Relaxed structures: MgGeN2

Biaxial strain was applied to MgGeN2 in the (0001) plane. Positive strain is tensile. Indices refer to the conventional cell of the ordered crystal (R3m). The atoms and the rest of the lattice relaxed, so that the only stress is the imposed one.

MgGeN2 (R3m), relaxed in PBE (SIESTA):
{"group": "R3m", "cell": {"a": 3.263, "c": 16.434}, "sites": [["Ge", "3a", 0, 0, 0.0087], ["Mg", "3a", 0, 0, 0.4958], ["N", "3a", 0, 0, 0.1178], ["N", "3a", 0, 0, 0.6278]]}

MgGeN2 (R3m), -0.75% biaxial strain in the (0001) plane, relaxed in PBEsol (VASP):
{"group": "R3m", "cell": {"a": 3.176, "c": 16.244}, "sites": [["Ge", "3a", 0, 0, 0.0085], ["Mg", "3a", 0, 0, 0.4965], ["N", "3a", 0, 0, 0.1166], ["N", "3a", 0, 0, 0.6283]]}

MgGeN2 (R3m), -0.75% biaxial strain in the (0001) plane, relaxed in r2SCAN (VASP):
{"group": "R3m", "cell": {"a": 3.174, "c": 16.199}, "sites": [["Ge", "3a", 0, 0, 0.9915], ["Mg", "3a", 0, 0, 0.5037], ["N", "3a", 0, 0, 0.3716], ["N", "3a", 0, 0, 0.8832]]}

MgGeN2 (R3m), +0.75% biaxial strain in the (0001) plane, relaxed in PBEsol (VASP):
{"group": "R3m", "cell": {"a": 3.224, "c": 16.149}, "sites": [["Ge", "3a", 0, 0, 0.9917], ["Mg", "3a", 0, 0, 0.5041], ["N", "3a", 0, 0, 0.3714], ["N", "3a", 0, 0, 0.8827]]}

MgGeN2 (R3m), +0.75% biaxial strain in the (0001) plane, relaxed in r2SCAN (VASP):
{"group": "R3m", "cell": {"a": 3.222, "c": 16.106}, "sites": [["Ge", "3a", 0, 0, 0.0082], ["Mg", "3a", 0, 0, 0.4958], ["N", "3a", 0, 0, 0.1174], ["N", "3a", 0, 0, 0.6287]]}

MgGeN2 (R3m), +1.5% biaxial strain in the (0001) plane, relaxed in PBEsol (VASP):
{"group": "R3m", "cell": {"a": 3.248, "c": 16.102}, "sites": [["Ge", "3a", 0, 0, 0.9919], ["Mg", "3a", 0, 0, 0.5044], ["N", "3a", 0, 0, 0.3713], ["N", "3a", 0, 0, 0.8824]]}

MgGeN2 (R3m), +1.5% biaxial strain in the (0001) plane, relaxed in r2SCAN (VASP):
{"group": "R3m", "cell": {"a": 3.246, "c": 16.062}, "sites": [["Ge", "3a", 0, 0, 0.9919], ["Mg", "3a", 0, 0, 0.5045], ["N", "3a", 0, 0, 0.3712], ["N", "3a", 0, 0, 0.8823]]}

MgGeN2 (R3m), +1.5% biaxial strain in the (0001) plane, relaxed in PBE (SIESTA):
{"group": "R3m", "cell": {"a": 3.312, "c": 16.352}, "sites": [["Ge", "3a", 0, 0, 0.9916], ["Mg", "3a", 0, 0, 0.5048], ["N", "3a", 0, 0, 0.372], ["N", "3a", 0, 0, 0.8816]]}

MgGeN2 (R3m), +1.5% biaxial strain in the (0001) plane, other dimensions held, relaxed in PBEsol (VASP):
{"group": "R3m", "cell": {"a": 3.248, "c": 16.193}, "sites": [["Ge", "3a", 0, 0, 0.9917], ["Mg", "3a", 0, 0, 0.5044], ["N", "3a", 0, 0, 0.3712], ["N", "3a", 0, 0, 0.8827]]}

MgGeN2 (R3m), +1.5% biaxial strain in the (0001) plane, other dimensions held, relaxed in r2SCAN (VASP):
{"group": "R3m", "cell": {"a": 3.246, "c": 16.146}, "sites": [["Ge", "3a", 0, 0, 0.9917], ["Mg", "3a", 0, 0, 0.5045], ["N", "3a", 0, 0, 0.3712], ["N", "3a", 0, 0, 0.8826]]}
